Relaxed structures: AgP2BiSe6

One point defect at a time was put into a sheet of AgP2BiSe6: P vacancy (site 1 of 2); P-on-Se antisite (3-fold site); Bi-on-Se antisite (3-fold site). The perfect cell has 30 atoms. Its lattice was held, and the atoms relaxed.

A sheet of AgP2BiSe6, relaxed in PBE:
30
Lattice="0 11.6881 0 -10.1222 -5.8441 0 0 0 16.5754" pbc="T T F"
Se -9.199 -3.841 6.499
Se -5.475 -1.801 6.499
Se -8.944 -0.202 6.499
Se -2.196 -0.202 6.499
Se -5.825 2.003 6.499
Se -8.849 4.043 6.499
Se -2.101 4.043 6.499
Se -5.57 5.642 6.499
Se -2.451 7.847 6.499
P -3.374 -1.948 7.2
P -6.748 3.896 7.2
P 0 3.896 7.2
Ag -6.748 -3.896 7.819
Ag -3.374 1.948 7.819
Ag 0 7.792 7.819
Bi -6.748 0 8.502
Bi 0 0 8.502
Bi -3.374 5.844 8.502
P -3.374 -1.948 9.488
P -6.748 3.896 9.488
P 0 3.896 9.488
Se -8.014 -2.201 10.084
Se -4.209 0.005 10.084
Se -8.022 2.197 10.084
Se -1.274 2.197 10.084
Se -4.639 3.643 10.084
Se -7.583 5.849 10.084
Se -0.835 5.849 10.084
Se -4.648 8.041 10.084
Se -1.265 9.487 10.084

A neutral P vacancy (site 1 of 2) in a sheet of AgP2BiSe6, 30-atom cell, relaxed in PBE:
29
Lattice="0 11.6881 0 -10.1222 -5.8441 0 0 0 16.5754" pbc="T T F"
Se -5.49 -1.904 6.255
Se -2.278 -0.138 6.255
Se -2.354 7.886 6.255
Se -5.468 2.22 6.614
Se -8.839 3.626 6.614
Se -5.937 5.842 6.614
Se -9.093 -3.558 6.744
Se -9.242 -0.252 6.744
Se -1.909 3.81 6.744
P -3.374 -1.948 6.87
P -6.748 3.896 7.318
Ag -6.903 -3.808 8.231
Bi -6.773 -0.014 8.236
Bi 0 0.029 8.236
Ag -3.22 2.038 8.231
P 0 3.896 8.233
Bi -3.349 5.829 8.236
Ag 0.001 7.614 8.231
P -3.374 -1.948 9.152
P -6.748 3.896 9.601
Se -8.214 -2.037 9.722
Se -1.032 2.288 9.722
Se -0.877 5.593 9.722
Se -4.183 0 9.854
Se -4.657 8.066 9.854
Se -1.283 9.467 9.854
Se -7.772 2.044 10.215
Se -4.632 3.935 10.215
Se -7.84 5.709 10.215

A neutral P-on-Se antisite (3-fold site) in a sheet of AgP2BiSe6, 30-atom cell, spin-polarized, relaxed in PBE:
30
Lattice="0 11.6881 0 -10.1222 -5.8441 0 0 0 16.5754" pbc="T T F"
Se -2.429 7.877 6.33
Se -5.495 -1.822 6.405
Se -2.257 -0.151 6.425
Se -5.778 2.064 6.442
Se -8.88 3.996 6.51
Se -5.675 5.718 6.479
Se -9.032 -0.203 6.558
Se -1.99 3.753 6.562
P -8.92 -3.819 6.725
P -3.374 9.737 7.073
P -6.767 3.918 7.15
P -10.015 -2.063 7.315
Ag -0.121 7.814 7.91
Ag -6.86 -3.591 8.136
Ag -3.428 1.809 8.052
Bi -3.349 5.784 8.299
Bi -10.06 -5.69 8.396
Bi -6.763 0.064 8.399
P -6.718 3.904 9.434
P -3.391 9.664 9.361
P -0.005 3.948 9.578
Se -4.753 7.939 9.847
Se -4.59 3.703 10.016
Se -4.247 -0.108 10.055
Se -7.937 2.185 10.085
Se -7.602 5.815 10.1
Se -0.919 5.881 10.108
Se -1.365 9.338 10.057
Se -7.992 -1.975 10.224
Se -1.122 2.171 10.24

A neutral Bi-on-Se antisite (3-fold site) in a sheet of AgP2BiSe6, 30-atom cell, relaxed in PBE:
30
Lattice="0 11.6881 0 -10.1222 -5.8441 0 0 0 16.5754" pbc="T T F"
Bi -8.849 -4.052 6.243
Se -2.072 4.058 6.415
Se -5.648 5.64 6.446
Se -2.435 7.877 6.446
Se -5.49 -1.833 6.493
Se -2.209 -0.168 6.504
Se -5.757 1.998 6.506
Se -8.85 3.932 6.515
Se -9.011 -0.027 6.568
P -10.088 -1.889 7.137
P -6.743 3.867 7.182
P -3.37 9.736 7.189
Ag -3.304 2.006 7.845
Ag -6.702 -3.675 8.135
Ag -0.154 7.835 8.073
Bi -3.393 5.827 8.405
Bi -6.761 0.043 8.492
Bi -10.047 5.875 8.459
P -0.065 3.927 9.422
P -6.703 3.888 9.473
P -3.404 9.681 9.489
Se -1.269 2.169 10.005
Se -4.588 3.639 10.047
Se -4.741 7.961 10.016
Se -8.094 -2.091 10.133
Se -4.247 -0.071 10.112
Se -7.961 2.193 10.118
Se -7.543 5.82 10.109
Se -0.955 5.835 10.1
Se -1.379 9.349 10.196
